Relaxed structures: LiHS

In LiHS, every S atom was replaced by Se or Te. Each began in the structure of LiHS, and the atoms and the lattice relaxed within its symmetry.

LiHS (Pmc21), relaxed in WC (Quantum ESPRESSO):
{"group": "Pmc2_1", "cell": {"a": 6.131, "b": 3.87, "c": 7.736}, "sites": [["H", "2a", 0, 0.0002, 0.9379], ["H", "2b", 0.5, 0.112, 0.0008], ["Li", "4c", 0.2501, 0.4962, 0.747], ["S", "2a", 0, 0.0043, 0.2619], ["S", "2b", 0.5, 0.4637, 0.998]]}

LiHS (Pmc21), relaxed in r2SCAN (VASP):
{"group": "Pmc2_1", "cell": {"a": 6.114, "b": 3.927, "c": 7.852}, "sites": [["H", "2a", 0, 0.001, 0.9333], ["H", "2b", 0.5, 0.1249, 0.0009], ["Li", "4c", 0.25, 0.4978, 0.7483], ["S", "2a", 0, 0.0026, 0.2624], ["S", "2b", 0.5, 0.4668, 0.9993]]}

LiHSe (Pmc21), relaxed in PBEsol (VASP):
{"group": "Pmc2_1", "cell": {"a": 6.366, "b": 4.081, "c": 8.163}, "sites": [["H", "2a", 0, 0.0011, 0.4404], ["H", "2b", 0.5, 0.1095, 0.0023], ["Li", "4c", 0.25, 0.495, 0.747], ["Se", "2a", 0, 0.0053, 0.2582], ["Se", "2b", 0.5, 0.4737, 0.9978]]}

LiHSe (Pmc21), relaxed in r2SCAN (VASP):
{"group": "Pmc2_1", "cell": {"a": 6.381, "b": 4.153, "c": 8.306}, "sites": [["H", "2a", 0, 0.0008, 0.4361], ["H", "2b", 0.5, 0.1207, 0.0023], ["Li", "4c", 0.25, 0.4959, 0.748], ["Se", "2a", 0, 0.0044, 0.2593], ["Se", "2b", 0.5, 0.4742, 0.9989]]}

LiHTe (Pmc21), relaxed in PBEsol (VASP):
{"group": "Pmc2_1", "cell": {"a": 6.772, "b": 4.447, "c": 8.892}, "sites": [["H", "2a", 0, 0.0046, 0.4492], ["H", "2b", 0.5, 0.0859, 0.0023], ["Li", "4c", 0.25, 0.491, 0.7434], ["Te", "2a", 0, 0.0092, 0.2598], ["Te", "2b", 0.5, 0.4643, 0.9945]]}

LiHTe (Pmc21), relaxed in WC (Quantum ESPRESSO):
{"group": "Pmc2_1", "cell": {"a": 6.836, "b": 4.437, "c": 8.846}, "sites": [["H", "2a", 0, 0.0345, 0.4483], ["H", "2b", 0.5, 0.0825, 0.0199], ["Li", "4c", 0.25, 0.4604, 0.7386], ["Te", "2a", 0, 0.0391, 0.2567], ["Te", "2b", 0.5, 0.4601, 0.9904]]}

LiHTe (Pmc21), relaxed in r2SCAN (VASP):
{"group": "Pmc2_1", "cell": {"a": 6.806, "b": 4.554, "c": 9.109}, "sites": [["H", "2a", 0, 0.0043, 0.4425], ["H", "2b", 0.5, 0.1048, 0.0024], ["Li", "4c", 0.25, 0.4927, 0.7455], ["Te", "2a", 0, 0.0074, 0.26], ["Te", "2b", 0.5, 0.4698, 0.9967]]}

LiHSe (Pmc21), held on the lattice of LiHS, relaxed in PBEsol (VASP):
{"group": "Pmc2_1", "cell": {"a": 6.105, "b": 3.863, "c": 7.724}, "sites": [["H", "2a", 0, 0.0588, 0.4488], ["H", "2b", 0.5, 0.0708, 0.0371], ["Li", "4c", 0.251, 0.4254, 0.7323], ["Se", "2a", 0, 0.0748, 0.2562], ["Se", "2b", 0.5, 0.4428, 0.9858]]}

LiHSe (Pmc21), held on the lattice of LiHS, relaxed in r2SCAN (VASP):
{"group": "Pmc2_1", "cell": {"a": 6.113, "b": 3.927, "c": 7.852}, "sites": [["H", "2a", 0, 0.0472, 0.4431], ["H", "2b", 0.5, 0.0897, 0.0306], ["Li", "4c", 0.2505, 0.4453, 0.7368], ["Se", "2a", 0, 0.0546, 0.2563], ["Se", "2b", 0.5, 0.4542, 0.989]]}
